Crystal record: Na6Al2AsP3 (Cm)

This crystal was modelled from Na3AlAs2 (Ibam) by replacing 75% of the As by P in an ordered pattern.

We optimised the atoms and lattice with plane-wave r2SCAN in our DFT code, keeping the symmetry. We then ran the hybrid HSE06 (our DFT code) on the result. For comparison we relaxed it with PBEsol (our DFT code) and the machine-learned potential PET-OMAD-S+D3(BJ).

Computing times, on virtual CPUs of a shared AMD EPYC server
Method | k-points | One run
r2SCAN (our DFT code) | 5×5×5 | 88 s on 1 CPU
PBEsol (our DFT code) | 5×5×5 | 54 s on 1 CPU
HSE06 (our DFT code) | 3×3×3 | 59 s on 1 CPU
HSEsol (our DFT code) | 3×3×3 | 60 s on 1 CPU
PET-OMAD-S+D3(BJ) | n/a | under 1 s on 1 CPU
One run is the wall time to compute the 12-atom cell from scratch, at fixed geometry with those k-points, plus any analysis of its bands, orbitals and charges, which differs between methods.

The formation energy's elemental references include orthorhombic P.

Property | r2SCAN | HSE06 | PBEsol | PET-OMAD-S+D3(BJ)
Band gap (eV) | 1.83 | 2.05 | 1.27 | n/a
Formation energy (eV/atom) | −0.657 | n/a | −0.502 | −0.507
Volume per atom (Å³) | 22.74 | n/a | 22.64 | 20.76
Mean static permittivity | 15.3 | n/a | 17.4 | n/a
Bulk modulus (GPa) | n/a | n/a | 27 | 27
Harmonic-mean electron mass (m_e) | n/a | n/a | 0.188 | n/a

In r2SCAN the gap is indirect; the valence edge is mainly P p and As p. SCAN+rVV10 in the program VASP has no result, as its relaxation didn't settle in 14 steps.

At 0 K, r2SCAN finds no imaginary vibration at the zone centre.

data_Na6Al2AsP3
_symmetry_space_group_name_H-M 'Cm'
_symmetry_Int_Tables_number 8
_cell_length_a 14.917
_cell_length_b 6.043
_cell_length_c 6.791
_cell_angle_alpha 90
_cell_angle_beta 116.92
_cell_angle_gamma 90
loop_
_atom_site_label
_atom_site_fract_x
_atom_site_fract_y
_atom_site_fract_z
Na1 0.0021 0.2517 0
Na2 0.8116 0 0.5093
Na3 0.1939 0 0.5103
Na4 0.6856 0 0.8749
Na5 0.3068 0 0.1225
Al1 0.0007 0.2525 0.4998
P1 0.0999 0 0.7933
As1 0.8934 0 0.1878
P2 0.4009 0 0.5982
P3 0.6021 0 0.4042